Computed properties of Ag5Al2 (I4/mmm)

The starting structure is a calculated one from the Alexandria database (agm003258669).

r2SCAN: meta-GGA DFT (our DFT code), gave the structure
HSE06: hybrid DFT (our DFT code), relaxed for itself
PBEsol: plane-wave DFT (our DFT code), relaxed for itself
PET-OMat-S: machine-learned potential, relaxed for itself

Computing times, on virtual CPUs of a shared AMD EPYC server
Method | k-points | One run
r2SCAN (our DFT code) | 12×12×12 | 1.7 min on 1 CPU
r2SCAN (VASP) | 12×12×12 | not given
PBEsol (our DFT code) | 12×12×12 | 61 s on 1 CPU
MS0 (VASP) | 12×12×12 | not given
r2SCAN+SOC (our DFT code) | 12×12×12 | 81 s on 4 CPUs
HSE03 (our DFT code) | 10×10×10 | 27 s on 16 CPUs
HSE06 (our DFT code) | 10×10×10 | 28 s on 16 CPUs
PET-OMat-S | n/a | under 1 s on 1 CPU
One run is the wall time to compute the 7-atom cell from scratch, at fixed geometry with those k-points, plus any analysis of its bands, orbitals and charges, which differs between methods.

A machine-learned potential finds that this structure, once disturbed, distorts and gains at least 9 meV per atom. HSE06 tends to make a metal's bands too wide and its moments too large, so a GGA is often nearer to measurement. The density of states is a broadened average over interpolated bands, and can be 20% or more from the value at the Fermi level itself.

Property | r2SCAN | HSE06 | PBEsol | PET-OMat-S
Formation energy (eV/atom) | −0.030 | −0.047 | −0.086 | −0.060
Volume per atom (Å³) | 16.53 | 16.79 | 16.12 | 17.03
Bulk modulus (GPa) | n/a | 98 | 117 | 90
Density of states at E_F (states/eV per atom) | 0.23 | 0.21 | 0.23 | n/a
Highest phonon at Γ (cm⁻¹) | n/a | 221 | 238 | 217

It has no band gap in r2SCAN. It has none in HSE03 or HSE06 either. The force field EAM has no result, as it relaxes the crystal to another structure.

At 0 K, PBEsol finds no imaginary vibration at the zone centre, though PET-OMat-S finds it unstable, with imaginary vibration in a supercell of 28 atoms (down to 26i cm⁻¹).

The crystal is tetragonal (I4/mmm). Its primitive cell in extended XYZ format, in Å:
7
Lattice="0 -3.1562 0 -3.1562 0 0 1.5781 -1.5781 -11.612" pbc="T T T"
Al -1.578 -1.578 -8.275
Al 0 -3.156 -3.337
Ag 0 0 0
Ag -1.578 -1.578 -4.892
Ag 0 -3.156 -6.72
Ag -1.578 -1.578 -1.796
Ag 0 -3.156 -9.816